Relaxed structures: Ru3Ir

In Ru3Ir, every Ru atom was replaced by Co or Mo. Each began in the structure of Ru3Ir, and the atoms and the lattice relaxed within its symmetry.

Co3Ir (Pmm2), spin-polarized, relaxed in PBE (ABINIT):
{"group": "Pmm2", "cell": {"a": 2.61, "b": 4.13, "c": 4.432}, "sites": [["Co", "1a", 0, 0, 0.1783], ["Co", "1c", 0.5, 0, 0.6628], ["Co", "1d", 0.5, 0.5, 0.3295], ["Ir", "1b", 0, 0.5, 0.8294]]}

Mo3Ir (Pmm2), unstable to distortion according to a learned potential, relaxed in PBE (ABINIT):
{"group": "Pmm2", "cell": {"a": 2.728, "b": 4.587, "c": 4.946}, "sites": [["Ir", "1b", 0, 0.5, 0.8314], ["Mo", "1a", 0, 0, 0.1608], ["Mo", "1c", 0.5, 0, 0.6645], ["Mo", "1d", 0.5, 0.5, 0.3432]]}

Mo3Ir (Pmm2), held on the lattice of Ru3Ir, relaxed in PBE (ABINIT):
{"group": "Pmm2", "cell": {"a": 2.729, "b": 4.318, "c": 4.734}, "sites": [["Ir", "1b", 0, 0.5, 0.8238], ["Mo", "1a", 0, 0, 0.1796], ["Mo", "1c", 0.5, 0, 0.6733], ["Mo", "1d", 0.5, 0.5, 0.3233]]}
